Relaxed structures from a DFT study of interstitial Mo in ZrO2 (Pca21)

They can include metastable forms and reference structures, such as a clean host or a free molecule. Learned potentials proposed many of the starting structures, and made any amorphous part.

A periodic cell (MoO64Zr32, charge +4, atomic moments summing to 1.8 μB), relaxed in r2SCAN:
97
Lattice="10.5722 0 0 5.2861 -10.1442 0 5.2861 0 -10.1948" pbc="T T T"
Zr 13.472 -1.246 -10.179
Zr 10.665 -8.934 -10.139
Zr 16.529 -8.936 -10.144
Zr 8.046 -1.414 -10.128
Mo 13.853 -8.714 -9.924
O 15.004 -10 -8.997
O 12.446 -9.948 -9.033
O 11.999 -5.21 -8.906
O 17.3 -5.181 -8.902
O 14.653 -4.895 -8.923
O 9.368 -4.844 -8.91
O 12.305 -0.081 -8.869
O 20.167 -10.055 -8.832
O 6.167 -2.669 -8.576
O 8.698 -7.291 -8.472
O 13.897 -7.348 -8.534
O 16.7 -7.868 -8.369
O 11.347 -2.826 -8.428
O 14.002 -2.27 -8.37
O 8.707 -2.2 -8.372
O 11.308 -7.897 -8.283
Zr 15.738 -6.231 -7.661
Zr 10.381 -6.241 -7.639
Zr 7.79 -3.881 -7.628
Zr 13.04 -3.876 -7.607
Zr 10.479 -1.229 -7.592
Zr 18.463 -8.88 -7.501
Zr 5.11 -1.298 -7.513
Zr 12.983 -8.772 -7.214
O 14.38 -10.043 -6.387
O 6.476 -5.274 -6.367
O 11.777 -5.282 -6.352
O 14.452 -4.911 -6.373
O 11.752 -0.162 -6.356
O 6.436 -0.108 -6.377
O 9.092 -10.034 -6.269
O 9.11 -4.905 -6.35
O 14.879 -7.44 -6.086
O 9.714 -7.362 -5.912
O 12.437 -2.891 -5.854
O 7.103 -2.835 -5.915
O 9.806 -2.246 -5.853
O 17.677 -7.922 -5.788
O 4.492 -2.258 -5.803
O 12.328 -7.893 -5.563
Zr 15.944 -8.972 -5.142
Zr 8.065 -6.255 -5.068
Zr 13.369 -6.189 -5.058
Zr 5.428 -3.922 -5.078
Zr 10.681 -3.914 -5.082
Zr 8.051 -1.228 -5.095
Zr 13.304 -1.248 -5.053
Zr 10.593 -8.977 -5
O 14.596 -9.964 -3.838
O 11.94 -5.303 -3.805
O 6.675 -5.247 -3.819
O 9.323 -4.925 -3.814
O 14.601 -4.895 -3.828
O 6.647 -0.223 -3.839
O 11.908 -0.218 -3.849
O 9.264 -9.996 -3.747
O 5.966 -7.942 -3.333
O 8.64 -7.305 -3.287
O 13.959 -7.278 -3.332
O 5.985 -2.867 -3.285
O 11.274 -2.878 -3.314
O 3.345 -2.22 -3.265
O 8.632 -2.193 -3.316
O 11.216 -8.032 -3.155
Zr 7.661 -9.002 -2.692
Zr 13.078 -8.994 -2.629
Zr 7.755 -3.852 -2.592
Zr 13.018 -3.917 -2.593
Zr 5.107 -6.262 -2.543
Zr 10.412 -6.29 -2.548
Zr 5.113 -1.207 -2.532
Zr 10.4 -1.175 -2.546
O 11.782 -5.298 -1.255
O 6.514 -5.216 -1.292
O 3.877 -4.844 -1.286
O 9.199 -4.83 -1.313
O 6.573 -0.245 -1.266
O 1.149 -0.113 -1.267
O 8.997 -9.942 -1.228
O 14.417 -9.93 -1.237
O 12.651 -7.858 -0.849
O 7.222 -7.823 -0.782
O 12.478 -2.931 -0.827
O 9.887 -2.202 -0.771
O 4.646 -7.206 -0.717
O 7.251 -2.908 -0.724
O 4.556 -2.16 -0.721
O 9.817 -7.331 -0.617
Zr 8.061 -5.922 -0.06
Zr 13.429 -6.168 -0.007
Zr 10.759 -3.882 -0.034
Zr 5.452 -3.844 -0.014

A periodic cell (MoO64Zr32, charge +2), relaxed in r2SCAN:
97
Lattice="10.5722 0 0 5.2861 -10.1442 0 5.2861 0 -10.1948" pbc="T T T"
Zr 16.161 -8.99 -10.171
Zr 10.722 -3.861 -10.159
Zr 16.031 -3.866 -10.189
Zr 13.41 -1.204 -10.171
Zr 10.604 -8.873 -10.147
Zr 8.129 -1.349 -10.101
Mo 13.365 -8.803 -10.034
O 14.718 -9.99 -8.852
O 19.987 -9.983 -8.851
O 12.008 -5.21 -8.892
O 17.285 -5.228 -8.897
O 9.362 -4.909 -8.905
O 14.65 -4.888 -8.908
O 12.07 -0.169 -8.881
O 6.868 -0.062 -8.865
O 13.969 -7.381 -8.575
O 11.414 -7.857 -8.482
O 8.726 -7.339 -8.478
O 16.648 -7.905 -8.426
O 11.334 -2.851 -8.367
O 6.095 -2.789 -8.437
O 8.73 -2.276 -8.364
O 13.981 -2.215 -8.361
Zr 15.708 -6.271 -7.669
Zr 18.386 -8.946 -7.606
Zr 10.427 -6.261 -7.648
Zr 7.778 -3.918 -7.618
Zr 13.073 -3.863 -7.604
Zr 5.145 -1.197 -7.594
Zr 10.456 -1.216 -7.584
Zr 13.104 -8.95 -7.376
O 6.476 -5.275 -6.367
O 11.79 -5.258 -6.354
O 9.142 -4.906 -6.359
O 14.447 -4.917 -6.359
O 14.432 -10.06 -6.281
O 9.129 -9.982 -6.307
O 6.482 -0.157 -6.312
O 11.792 -0.192 -6.331
O 15.004 -7.407 -6.021
O 17.743 -7.926 -5.871
O 9.809 -7.317 -5.92
O 12.403 -7.888 -5.767
O 7.215 -2.889 -5.834
O 12.513 -2.888 -5.808
O 4.574 -2.22 -5.839
O 9.86 -2.237 -5.806
Zr 16.003 -8.972 -5.115
Zr 8.08 -6.253 -5.117
Zr 13.383 -6.229 -5.077
Zr 5.448 -3.903 -5.089
Zr 10.735 -3.905 -5.078
Zr 13.38 -1.213 -5.064
Zr 10.678 -8.945 -5.043
Zr 8.087 -1.243 -5.016
O 9.35 -9.974 -3.755
O 14.674 -9.964 -3.772
O 12.001 -5.271 -3.796
O 6.735 -5.235 -3.812
O 9.363 -4.892 -3.809
O 14.669 -4.907 -3.807
O 6.725 -0.167 -3.792
O 11.999 -0.193 -3.779
O 6.024 -7.895 -3.433
O 8.699 -7.29 -3.402
O 11.287 -7.947 -3.261
O 13.972 -7.29 -3.345
O 11.302 -2.857 -3.28
O 6.054 -2.821 -3.32
O 3.399 -2.225 -3.281
O 8.7 -2.176 -3.229
Zr 7.739 -8.902 -2.651
Zr 13.08 -8.952 -2.556
Zr 10.4 -6.269 -2.554
Zr 7.767 -3.858 -2.56
Zr 13.056 -3.896 -2.563
Zr 5.148 -6.272 -2.526
Zr 5.156 -1.193 -2.535
Zr 10.452 -1.167 -2.505
O 6.46 -5.128 -1.281
O 3.832 -4.868 -1.259
O 9.171 -4.847 -1.282
O 6.549 -0.218 -1.252
O 6.627 -10.122 -1.158
O 9.167 -9.957 -1.168
O 14.441 -9.948 -1.235
O 11.747 -5.275 -1.243
O 6.944 -7.602 -1.03
O 12.437 -7.893 -0.798
O 9.599 -7.417 -0.802
O 4.443 -7.264 -0.813
O 12.48 -2.885 -0.789
O 7.258 -2.873 -0.706
O 4.592 -2.209 -0.746
O 9.92 -2.146 -0.701
Zr 13.355 -6.226 -0.011
Zr 8.044 -6.052 -0.041

A periodic cell (MoO64Zr32), relaxed in r2SCAN:
97
Lattice="10.5722 0 0 5.2861 -10.1442 0 5.2861 0 -10.1948" pbc="T T T"
Zr 16.228 -8.999 -10.153
Zr 10.749 -8.943 -10.171
Zr 10.703 -3.88 -10.18
Zr 8.097 -1.319 -10.177
Mo 13.712 -8.696 -9.985
O 6.96 -0.004 -8.976
O 14.853 -10.072 -8.909
O 20.048 -10.002 -8.893
O 11.948 -5.243 -8.885
O 17.255 -5.238 -8.907
O 9.326 -4.881 -8.908
O 14.629 -4.842 -8.904
O 12.154 -0.179 -8.877
O 6.065 -2.792 -8.465
O 16.619 -7.927 -8.375
O 8.628 -7.264 -8.389
O 13.903 -7.247 -8.394
O 11.31 -2.872 -8.385
O 8.678 -2.254 -8.376
O 11.236 -7.93 -8.319
O 13.947 -2.213 -8.347
Zr 15.685 -6.256 -7.664
Zr 18.392 -8.944 -7.607
Zr 10.379 -6.25 -7.636
Zr 7.757 -3.91 -7.64
Zr 13.041 -3.884 -7.623
Zr 5.11 -1.236 -7.594
Zr 10.45 -1.227 -7.603
Zr 13.01 -8.913 -7.448
O 6.47 -5.277 -6.356
O 9.115 -4.896 -6.35
O 14.427 -4.899 -6.357
O 6.452 -0.175 -6.355
O 11.782 -0.199 -6.356
O 9.118 -9.987 -6.337
O 14.409 -10.021 -6.347
O 11.774 -5.272 -6.349
O 15.064 -7.336 -5.921
O 7.174 -2.879 -5.857
O 7.185 -7.96 -5.835
O 9.811 -7.288 -5.846
O 12.477 -2.896 -5.825
O 4.547 -2.234 -5.84
O 9.837 -2.232 -5.809
O 12.424 -7.928 -5.683
Zr 10.664 -8.961 -5.051
Zr 15.992 -8.981 -5.131
Zr 8.066 -6.278 -5.088
Zr 13.382 -6.247 -5.069
Zr 5.432 -3.92 -5.076
Zr 10.71 -3.918 -5.077
Zr 8.066 -1.219 -5.076
Zr 13.349 -1.212 -5.083
O 9.333 -10.009 -3.818
O 14.619 -9.972 -3.823
O 6.714 -5.267 -3.799
O 11.98 -5.295 -3.807
O 9.338 -4.917 -3.812
O 14.654 -4.932 -3.804
O 6.686 -0.208 -3.827
O 11.957 -0.233 -3.826
O 5.953 -7.956 -3.396
O 8.66 -7.324 -3.34
O 13.934 -7.281 -3.275
O 6.001 -2.872 -3.302
O 11.264 -2.906 -3.281
O 3.357 -2.255 -3.312
O 8.623 -2.2 -3.278
O 11.25 -8.004 -3.218
Zr 7.704 -8.98 -2.57
Zr 13.063 -8.989 -2.576
Zr 13.038 -3.928 -2.568
Zr 5.114 -1.201 -2.553
Zr 10.407 -1.185 -2.558
Zr 5.146 -6.31 -2.506
Zr 10.37 -6.301 -2.542
Zr 7.752 -3.875 -2.542
O 9.102 -10.051 -1.293
O 14.438 -9.944 -1.26
O 11.754 -5.304 -1.26
O 6.442 -5.15 -1.278
O 3.82 -4.902 -1.266
O 9.156 -4.876 -1.29
O 6.559 -0.26 -1.279
O 1.156 -0.187 -1.278
O 7.032 -7.664 -1.052
O 12.552 -7.926 -0.793
O 12.47 -2.923 -0.792
O 4.573 -2.24 -0.769
O 9.785 -7.333 -0.725
O 4.552 -7.248 -0.692
O 7.241 -2.893 -0.697
O 9.866 -2.207 -0.745
Zr 13.36 -6.249 -0.005
Zr 8.017 -6.12 -0.001
Zr 10.723 -3.903 -0.032
Zr 8.136 -1.205 -0.005

A periodic cell (MoO64Zr32, charge +6), relaxed in r2SCAN:
97
Lattice="10.5722 0 0 5.2861 -10.1442 0 5.2861 0 -10.1948" pbc="T T T"
Zr 13.4 -1.232 -10.161
O 19.468 -9.541 -8.992
O 14.437 -9.916 -8.897
O 17.328 -5.352 -8.891
O 12.004 -5.218 -8.937
O 9.332 -4.891 -8.933
O 14.638 -4.812 -8.939
O 11.755 -0.29 -8.919
O 5.86 -0.136 -8.826
O 16.432 -7.863 -8.554
O 6.089 -3.022 -8.504
O 8.602 -2.236 -8.493
O 11.382 -7.848 -8.446
O 13.912 -7.141 -8.45
O 11.271 -2.896 -8.371
O 14.048 -2.109 -8.323
O 8.776 -7.369 -8.202
Mo 10.025 -8.949 -7.665
Zr 15.666 -6.141 -7.692
Zr 10.486 -6.015 -7.677
Zr 7.804 -3.948 -7.684
Zr 13.052 -3.813 -7.664
Zr 17.765 -8.971 -7.632
Zr 10.248 -1.238 -7.635
Zr 5.353 -1.635 -7.37
Zr 13.317 -8.677 -7.321
O 8.91 -10.004 -6.547
O 11.383 -9.848 -6.509
O 11.815 -5.218 -6.352
O 9.153 -5.007 -6.355
O 14.465 -4.878 -6.355
O 6.511 -5.174 -6.348
O 11.535 -0.129 -6.297
O 14.228 -10.129 -6.25
O 9.951 -7.576 -6.194
O 14.934 -7.517 -6.164
O 6.95 -2.571 -6.142
O 17.604 -7.862 -5.872
O 12.435 -2.837 -5.884
O 9.701 -2.386 -5.908
O 12.452 -7.823 -5.663
O 4.461 -2.237 -5.676
Zr 8.055 -6.28 -5.114
Zr 13.431 -6.192 -5.053
Zr 10.749 -3.9 -5.06
Zr 5.456 -3.928 -5.04
Zr 13.277 -1.239 -5.042
Zr 15.9 -8.89 -4.906
Zr 8.128 -1.351 -4.91
Zr 10.755 -8.74 -4.676
O 9.407 -10.073 -3.879
O 6.778 -0.107 -3.868
O 6.768 -5.283 -3.821
O 12.052 -5.279 -3.796
O 9.36 -4.96 -3.816
O 14.709 -4.925 -3.781
O 12.049 -0.149 -3.773
O 14.72 -10.103 -3.714
O 9.022 -7.516 -3.671
O 14.22 -7.461 -3.502
O 11.386 -2.884 -3.352
O 6.212 -2.808 -3.431
O 6.205 -7.889 -3.288
O 8.799 -2.325 -3.273
O 3.41 -2.234 -3.262
O 11.528 -7.874 -3.059
Zr 7.903 -8.982 -2.607
Zr 5.201 -1.23 -2.604
Zr 13.202 -9.001 -2.474
Zr 5.179 -6.264 -2.512
Zr 10.454 -6.21 -2.507
Zr 7.823 -3.936 -2.513
Zr 13.119 -3.902 -2.524
Zr 10.525 -1.287 -2.473
O 9.249 -9.993 -1.33
O 11.855 -5.314 -1.252
O 6.54 -5.247 -1.271
O 3.895 -4.936 -1.256
O 9.203 -4.916 -1.28
O 1.385 -0.235 -1.252
O 6.6 -0.242 -1.31
O 14.564 -10.029 -1.212
O 7.23 -7.918 -0.853
O 9.787 -7.33 -0.866
O 4.531 -7.322 -0.803
O 12.479 -2.876 -0.802
O 4.576 -2.221 -0.806
O 12.541 -8.024 -0.664
O 7.22 -2.879 -0.729
O 9.834 -2.259 -0.738
Zr 5.573 -8.964 -0.261
Zr 10.701 -9.015 -0.109
Zr 10.769 -3.923 -0.06
Zr 2.916 -1.251 -0.08
Zr 13.369 -6.308 -0.016
Zr 8.114 -6.243 -0.026
Zr 5.471 -3.881 -0.013

A periodic cell (MoO64Zr32, charge +1, atomic moments summing to 0.9 μB), relaxed in r2SCAN:
97
Lattice="10.5722 0 0 5.2861 -10.1442 0 5.2861 0 -10.1948" pbc="T T T"
Zr 10.712 -8.917 -10.167
Zr 10.719 -3.866 -10.18
Zr 8.114 -1.324 -10.154
Zr 13.425 -1.198 -10.188
Zr 16.238 -8.983 -10.15
Mo 13.656 -8.694 -9.96
O 6.956 0 -8.958
O 14.84 -10.034 -8.884
O 20.044 -9.989 -8.876
O 11.981 -5.222 -8.895
O 17.275 -5.221 -8.904
O 9.353 -4.88 -8.909
O 14.646 -4.844 -8.911
O 12.151 -0.162 -8.875
O 6.089 -2.773 -8.462
O 11.279 -7.909 -8.358
O 16.63 -7.908 -8.381
O 8.654 -7.267 -8.407
O 13.891 -7.254 -8.418
O 11.329 -2.856 -8.389
O 8.706 -2.25 -8.381
O 13.966 -2.208 -8.35
Zr 15.698 -6.246 -7.662
Zr 18.403 -8.933 -7.6
Zr 10.405 -6.248 -7.639
Zr 7.776 -3.902 -7.636
Zr 13.056 -3.872 -7.619
Zr 5.127 -1.218 -7.593
Zr 10.465 -1.218 -7.597
Zr 13.048 -8.921 -7.409
O 6.479 -5.27 -6.362
O 11.786 -5.259 -6.351
O 9.128 -4.891 -6.353
O 14.441 -4.892 -6.358
O 11.79 -0.186 -6.351
O 9.13 -9.979 -6.325
O 14.425 -10.026 -6.318
O 6.469 -0.162 -6.347
O 9.813 -7.291 -5.863
O 15.056 -7.343 -5.944
O 7.191 -2.874 -5.852
O 7.19 -7.947 -5.828
O 12.491 -2.885 -5.825
O 4.561 -2.222 -5.84
O 9.848 -2.23 -5.816
O 12.423 -7.908 -5.702
Zr 15.996 -8.969 -5.128
Zr 8.078 -6.259 -5.096
Zr 13.386 -6.23 -5.074
Zr 5.445 -3.906 -5.083
Zr 10.72 -3.908 -5.079
Zr 8.079 -1.224 -5.055
Zr 13.366 -1.211 -5.085
Zr 10.677 -8.947 -5.047
O 9.334 -9.983 -3.797
O 14.642 -9.961 -3.801
O 11.989 -5.28 -3.803
O 6.719 -5.249 -3.807
O 9.35 -4.905 -3.812
O 14.657 -4.909 -3.809
O 6.701 -0.187 -3.816
O 11.975 -0.21 -3.83
O 5.981 -7.933 -3.391
O 8.671 -7.3 -3.342
O 13.95 -7.273 -3.296
O 11.282 -2.88 -3.285
O 6.017 -2.847 -3.306
O 3.371 -2.229 -3.299
O 8.651 -2.187 -3.267
O 11.261 -7.98 -3.225
Zr 7.713 -8.956 -2.641
Zr 13.074 -8.968 -2.568
Zr 7.76 -3.862 -2.557
Zr 13.047 -3.907 -2.57
Zr 5.143 -6.281 -2.521
Zr 10.395 -6.279 -2.545
Zr 5.13 -1.189 -2.548
Zr 10.43 -1.169 -2.534
O 9.09 -9.997 -1.26
O 11.762 -5.282 -1.255
O 6.468 -5.155 -1.279
O 3.838 -4.877 -1.269
O 9.172 -4.848 -1.291
O 6.552 -0.238 -1.27
O 1.194 -0.112 -1.269
O 14.434 -9.936 -1.246
O 7.047 -7.681 -1.014
O 12.539 -7.903 -0.792
O 12.485 -2.897 -0.795
O 4.591 -2.212 -0.761
O 9.755 -7.333 -0.715
O 4.544 -7.236 -0.726
O 7.252 -2.883 -0.706
O 9.89 -2.178 -0.729
Zr 13.372 -6.228 -0.005
Zr 8.048 -6.068 -0.02
Zr 10.745 -3.878 -0.02

A periodic cell (MoO64Zr32, charge +3, atomic moments summing to 0.9 μB), relaxed in r2SCAN:
97
Lattice="10.5722 0 0 5.2861 -10.1442 0 5.2861 0 -10.1948" pbc="T T T"
Zr 10.641 -8.956 -10.169
Zr 16.405 -8.961 -10.181
Zr 8.098 -1.318 -10.189
Zr 13.443 -1.239 -10.189
Mo 13.754 -8.675 -9.884
O 12.309 -10.066 -9.012
O 14.923 -9.999 -8.967
O 20.079 -10.032 -8.855
O 12.002 -5.231 -8.906
O 17.3 -5.204 -8.909
O 9.368 -4.859 -8.916
O 14.651 -4.867 -8.924
O 12.211 -0.121 -8.897
O 6.089 -2.763 -8.479
O 16.657 -7.901 -8.376
O 8.664 -7.273 -8.426
O 13.891 -7.318 -8.425
O 11.318 -2.851 -8.412
O 8.68 -2.194 -8.394
O 13.956 -2.235 -8.356
O 11.25 -7.924 -8.312
Zr 15.738 -6.24 -7.659
Zr 18.421 -8.918 -7.557
Zr 10.388 -6.242 -7.639
Zr 7.79 -3.872 -7.641
Zr 13.038 -3.877 -7.611
Zr 10.46 -1.222 -7.61
Zr 5.092 -1.277 -7.546
Zr 12.924 -8.882 -7.343
O 14.387 -10.006 -6.373
O 6.493 -5.276 -6.373
O 11.783 -5.273 -6.357
O 9.122 -4.894 -6.359
O 14.448 -4.893 -6.383
O 11.759 -0.175 -6.37
O 9.102 -10.003 -6.296
O 6.425 -0.16 -6.349
O 9.785 -7.303 -5.854
O 15.047 -7.326 -5.945
O 7.151 -2.859 -5.873
O 7.177 -7.959 -5.782
O 12.455 -2.892 -5.839
O 4.515 -2.242 -5.812
O 9.821 -2.23 -5.85
O 12.391 -7.917 -5.623
Zr 15.966 -8.965 -5.139
Zr 8.073 -6.258 -5.086
Zr 13.383 -6.213 -5.081
Zr 5.437 -3.922 -5.096
Zr 10.696 -3.91 -5.091
Zr 8.066 -1.216 -5.088
Zr 13.325 -1.232 -5.078
Zr 10.63 -8.958 -5.016
O 11.934 -0.221 -3.855
O 9.287 -9.987 -3.772
O 14.617 -9.962 -3.827
O 6.684 -5.252 -3.824
O 11.954 -5.298 -3.81
O 9.329 -4.914 -3.821
O 14.614 -4.89 -3.829
O 6.671 -0.206 -3.83
O 5.978 -7.95 -3.321
O 8.645 -7.284 -3.27
O 13.948 -7.265 -3.305
O 5.996 -2.868 -3.292
O 11.274 -2.887 -3.299
O 3.347 -2.207 -3.266
O 8.64 -2.189 -3.297
O 11.23 -8.015 -3.167
Zr 7.692 -8.996 -2.698
Zr 13.082 -8.982 -2.615
Zr 5.116 -6.262 -2.551
Zr 10.416 -6.271 -2.556
Zr 7.759 -3.861 -2.593
Zr 13.033 -3.911 -2.587
Zr 5.128 -1.204 -2.552
Zr 10.414 -1.181 -2.549
O 11.793 -5.292 -1.259
O 6.527 -5.228 -1.289
O 3.879 -4.855 -1.283
O 9.214 -4.815 -1.315
O 6.577 -0.25 -1.279
O 1.183 -0.123 -1.287
O 9.071 -9.901 -1.241
O 14.427 -9.934 -1.247
O 12.614 -7.891 -0.81
O 7.169 -7.833 -0.805
O 12.496 -2.905 -0.801
O 4.62 -7.222 -0.721
O 7.261 -2.923 -0.717
O 4.599 -2.169 -0.742
O 9.898 -2.179 -0.741
O 9.791 -7.294 -0.592
Zr 13.416 -6.192 -0.001
Zr 8.101 -5.948 -0.044
Zr 5.45 -3.861 -0.013
Zr 10.775 -3.87 -0.026

A periodic cell (MoO64Zr32, charge +3, atomic moments summing to 2.7 μB), relaxed in r2SCAN:
97
Lattice="10.5722 0 0 5.2861 -10.1442 0 5.2861 0 -10.1948" pbc="T T T"
Zr 13.474 -1.239 -10.174
Zr 10.689 -8.922 -10.145
Zr 16.52 -8.938 -10.102
Zr 8.063 -1.406 -10.126
Mo 13.877 -8.729 -9.973
O 15.034 -10.07 -9.009
O 12.459 -9.943 -9.035
O 11.985 -5.205 -8.898
O 17.287 -5.192 -8.901
O 14.649 -4.868 -8.917
O 9.358 -4.847 -8.908
O 12.337 -0.072 -8.85
O 20.196 -10.064 -8.846
O 6.163 -2.678 -8.576
O 8.694 -7.287 -8.468
O 13.889 -7.276 -8.501
O 11.354 -2.82 -8.43
O 14.004 -2.259 -8.362
O 8.711 -2.218 -8.361
O 11.305 -7.888 -8.298
O 16.698 -7.867 -8.342
Zr 15.706 -6.227 -7.661
Zr 10.383 -6.236 -7.64
Zr 7.778 -3.889 -7.63
Zr 13.041 -3.871 -7.61
Zr 10.482 -1.224 -7.591
Zr 18.472 -8.865 -7.484
Zr 5.126 -1.297 -7.514
Zr 13.022 -8.751 -7.264
O 14.387 -10.033 -6.389
O 6.469 -5.272 -6.356
O 14.442 -4.906 -6.363
O 6.453 -0.104 -6.388
O 9.107 -10.034 -6.284
O 11.77 -5.273 -6.348
O 9.108 -4.899 -6.345
O 11.762 -0.16 -6.347
O 14.899 -7.429 -6.06
O 9.713 -7.362 -5.923
O 7.101 -2.827 -5.92
O 17.689 -7.923 -5.776
O 12.44 -2.885 -5.85
O 4.499 -2.258 -5.803
O 9.807 -2.238 -5.838
O 12.339 -7.884 -5.602
Zr 15.949 -8.971 -5.135
Zr 8.064 -6.25 -5.06
Zr 13.367 -6.191 -5.05
Zr 5.43 -3.916 -5.062
Zr 10.684 -3.906 -5.076
Zr 8.052 -1.218 -5.102
Zr 13.312 -1.238 -5.058
Zr 10.613 -8.978 -5.021
O 9.274 -9.988 -3.774
O 14.592 -9.962 -3.837
O 11.948 -5.294 -3.8
O 6.687 -5.245 -3.805
O 9.331 -4.923 -3.807
O 14.613 -4.904 -3.817
O 6.65 -0.22 -3.838
O 11.912 -0.221 -3.837
O 5.952 -7.944 -3.347
O 8.643 -7.307 -3.299
O 13.95 -7.279 -3.325
O 5.987 -2.865 -3.279
O 11.269 -2.878 -3.305
O 3.348 -2.227 -3.285
O 8.626 -2.195 -3.319
O 11.227 -8.02 -3.19
Zr 7.664 -8.996 -2.669
Zr 13.069 -8.992 -2.616
Zr 7.757 -3.851 -2.567
Zr 13.022 -3.91 -2.587
Zr 5.116 -6.27 -2.53
Zr 10.403 -6.3 -2.542
Zr 5.099 -1.192 -2.529
Zr 10.394 -1.171 -2.545
O 8.962 -10.04 -1.289
O 11.772 -5.294 -1.256
O 6.492 -5.196 -1.28
O 3.86 -4.856 -1.283
O 9.176 -4.867 -1.296
O 6.559 -0.238 -1.255
O 1.127 -0.117 -1.259
O 14.411 -9.933 -1.238
O 7.18 -7.774 -0.853
O 12.639 -7.859 -0.847
O 12.474 -2.928 -0.824
O 9.873 -2.217 -0.781
O 9.848 -7.363 -0.659
O 4.624 -7.207 -0.716
O 7.249 -2.896 -0.718
O 4.554 -2.2 -0.742
Zr 13.417 -6.175 -0.009
Zr 8.033 -5.989 -0.032
Zr 10.746 -3.891 -0.036
Zr 5.448 -3.85 -0.008

A periodic cell (MoO64Zr32, charge +5, atomic moments summing to 0.9 μB), relaxed in r2SCAN:
97
Lattice="10.5722 0 0 5.2861 -10.1442 0 5.2861 0 -10.1948" pbc="T T T"
Zr 13.422 -6.273 -10.163
Zr 18.646 -6.337 -10.152
Zr 10.73 -3.85 -10.186
Zr 13.403 -1.22 -10.165
O 20.195 -10.052 -8.881
O 14.689 -9.976 -8.888
O 17.334 -5.29 -8.866
O 12.025 -5.223 -8.894
O 9.368 -4.958 -8.913
O 14.655 -4.845 -8.929
O 11.996 -0.201 -8.887
O 6.829 -0.136 -8.937
O 16.387 -7.779 -8.59
O 6.132 -2.917 -8.594
O 8.693 -2.338 -8.58
O 11.308 -2.852 -8.473
O 11.173 -7.893 -8.43
O 13.841 -7.217 -8.377
O 14.052 -2.216 -8.434
O 8.546 -7.52 -8.306
Zr 10.523 -6.025 -7.657
Zr 7.79 -3.908 -7.659
Zr 13.045 -3.806 -7.663
Zr 13.056 -8.951 -7.594
Zr 15.621 -6.142 -7.64
Zr 10.235 -1.298 -7.585
Mo 9.7 -8.856 -7.472
Zr 5.261 -1.553 -7.512
Zr 17.529 -8.921 -7.426
O 19.117 -10.049 -6.483
O 11.108 -9.868 -6.54
O 9.111 -5.038 -6.374
O 8.548 -0.193 -6.412
O 16.365 -10.069 -6.275
O 11.771 -5.169 -6.316
O 6.454 -5.141 -6.313
O 14.368 -4.862 -6.333
O 6.865 -2.564 -6.209
O 9.83 -7.499 -6.104
O 12.275 -2.666 -6.073
O 15.04 -7.344 -5.999
O 9.579 -2.476 -5.971
O 4.376 -2.285 -5.863
O 12.423 -7.871 -5.797
O 17.596 -7.805 -5.707
Zr 13.41 -6.277 -5.088
Zr 8.056 -6.223 -5.051
Zr 5.398 -3.879 -5.047
Zr 10.74 -3.848 -5.045
Zr 8.017 -1.428 -4.905
Zr 13.251 -1.356 -4.905
Zr 10.777 -8.723 -4.652
Zr 15.853 -8.709 -4.713
O 9.436 -10.097 -3.851
O 6.784 -0.059 -3.858
O 6.778 -5.211 -3.771
O 12.064 -5.206 -3.78
O 9.405 -4.971 -3.809
O 14.722 -4.98 -3.768
O 12.075 -0.026 -3.831
O 14.686 -10.136 -3.749
O 9.069 -7.515 -3.621
O 6.367 -2.673 -3.574
O 11.632 -2.655 -3.57
O 14.29 -7.526 -3.503
O 3.624 -2.386 -3.381
O 8.958 -2.432 -3.358
O 6.271 -7.81 -3.131
O 11.634 -7.783 -3.132
Zr 7.94 -8.965 -2.567
Zr 5.236 -1.236 -2.568
Zr 13.219 -9.013 -2.465
Zr 10.476 -6.211 -2.487
Zr 7.855 -3.915 -2.487
Zr 13.158 -3.929 -2.509
Zr 10.537 -1.261 -2.514
Zr 5.188 -6.227 -2.427
O 9.254 -10.007 -1.298
O 9.214 -4.928 -1.268
O 1.361 -0.208 -1.336
O 6.614 -0.234 -1.303
O 14.562 -10.004 -1.193
O 11.866 -5.3 -1.231
O 6.554 -5.231 -1.22
O 3.878 -4.955 -1.223
O 9.819 -7.35 -0.873
O 12.459 -2.823 -0.908
O 4.581 -2.266 -0.881
O 7.215 -2.835 -0.807
O 9.849 -2.267 -0.815
O 7.294 -7.961 -0.734
O 12.562 -8.021 -0.697
O 4.57 -7.337 -0.743
Zr 5.616 -9.009 -0.153
Zr 10.74 -9.026 -0.071
Zr 10.783 -3.914 -0.053
Zr 2.843 -1.188 -0.02
